Pt4Ni3 (R3)

The starting structure is a calculated one from the Alexandria database (agm003258761).

Method
The geometry is from r2SCAN (our DFT code, 500 eV cutoff) under symmetry constraints. Single-point runs followed with TM (VASP). Values from the hybrid HSE06 (our DFT code) and PBEsol (VASP) follow a separate relaxation.

Computing times, on virtual CPUs of a shared AMD EPYC server
Method | k-points | One run
r2SCAN (our DFT code) | 9×9×9 | 90 s on 4 CPUs
r2SCAN (VASP) | 9×9×9 | not given
PBEsol (VASP) | 9×9×9 | not given
TM (VASP) | 9×9×9 | not given
r2SCAN (our DFT code, second run) | 9×9×9 | 1.7 min on 2 CPUs
HSE12s (our DFT code) | 9×9×9 | 3.3 min on 16 CPUs
HSE06 (our DFT code) | 9×9×9 | 3.4 min on 16 CPUs
One run is the wall time to compute the 7-atom cell from scratch, at fixed geometry with those k-points, plus any analysis of its bands, orbitals and charges, which differs between methods.

r2SCAN tends to overstate a metal's moments. HSE06 tends to make a metal's bands too wide and its moments too large, so a GGA is often nearer to measurement. TM is Tao and Mo's meta-GGA, which comes from an expansion of the density matrix. The density of states is a broadened average over interpolated bands, and can be 20% or more from the value at the Fermi level itself. The spins were started parallel.

Structure
{"space_group": "R3 (No. 146, hexagonal axes)", "abc_angstrom": [7.075, 7.075, 6.581], "angles": [90, 90, 120], "sites": [["Ni", "9b", 0.4301, 0.1446, 0.3332], ["Pt", "3a", 0, 0, 0.3212], ["Pt", "9b", 0.6236, 0.095, 0.0047]]}

Properties
Property | r2SCAN | HSE06 | PBEsol | TM
Formation energy (eV/atom) | −0.081 | −0.292 | −0.050 | n/a
Spin moment per atom (μB) | 0.59 | 0.67 | 0.46 | 0.54
Volume per atom (Å³) | 13.58 | 14.01 | 13.23 | n/a
Density of states within 0.4 eV of E_F (states/eV per atom) | 1.01 | 0.42 | 1.50 | 1.30

It has no band gap in r2SCAN, and the states at the Fermi level are mainly Ni d and Pt d. It has none in HSE12s or HSE06 either.